Computed properties of HgCd4Se4Te (Imm2)

This crystal was modelled from HgZn4Se4Te (Imm2; itself made from Zn5Se4Te by substitution) by replacing Zn by Cd.

We optimised the atoms and lattice with plane-wave HSE06 in our DFT code, keeping the symmetry. For comparison we relaxed it with r2SCAN (our DFT code) and the machine-learned potential PET-OMAD-S.

Computing times, on virtual CPUs of a shared AMD EPYC server
Method | k-points | One run
HSE06 (our DFT code) | 4×4×4 | 82 s on 4 CPUs
r2SCAN (our DFT code) | 6×6×6 | 2.5 min on 1 CPU
LAK (VASP) | 6×6×6 | not given
ωB97X (VASP) | 4×4×4 | not given
PET-OMAD-S | n/a | under 1 s on 1 CPU
One run is the wall time to compute the 10-atom cell from scratch, at fixed geometry with those k-points, plus any analysis of its bands, orbitals and charges, which differs between methods. Semilocal runs correct the energies, forces and stresses of HSE06 (our DFT code) for a coarse k-mesh, and a single run's time leaves them out.

Spin-orbit coupling is left out of the properties listed below, though the crystal holds Hg and Te. The HSE06 k-mesh is coarse, which can put its gap about 0.05 eV off.

The crystal is orthorhombic (Imm2). Its primitive cell in extended XYZ format, in Å:
10
Lattice="4.4151 0 0 0 0 -4.4151 2.2076 15.5378 2.2076" pbc="T T T"
Cd 4.415 6.041 0
Cd 2.208 9.511 -2.208
Cd 4.415 12.526 0
Cd 2.208 15.527 -2.208
Se 4.415 11.021 -2.208
Se 2.208 14.026 0
Se 2.208 1.487 0
Se 4.415 4.535 -2.208
Te 2.208 7.776 0
Hg 2.208 3.009 -2.208

Hg has 4 Se at 2.68 Å.

At 0 K, HSE06 finds no imaginary vibration at the zone centre.

Property | Method and value
Band gap (eV) | HSE06 gives 0.96, r2SCAN gives 0.55
Formation energy (eV/atom) | HSE06 gives −0.635, r2SCAN gives −0.612, PET-OMAD-S gives −0.447
Volume per atom (Å³) | HSE06 gives 30.29, r2SCAN gives 30.20, PET-OMAD-S gives 29.43
Bulk modulus (GPa) | PET-OMAD-S gives 49
Harmonic-mean electron mass (m_e) | r2SCAN gives 0.062
Harmonic-mean hole mass (m_e) | r2SCAN gives 0.17

In HSE06 the gap is direct. ωB97X typically makes a semiconductor's gap 4.2 eV too wide. The hybrid ωB97X in the program VASP disagrees on the band gap, giving 5.54 eV. Local-orbital LDA in the program CP2K disagrees on the band gap, giving 0.00 eV.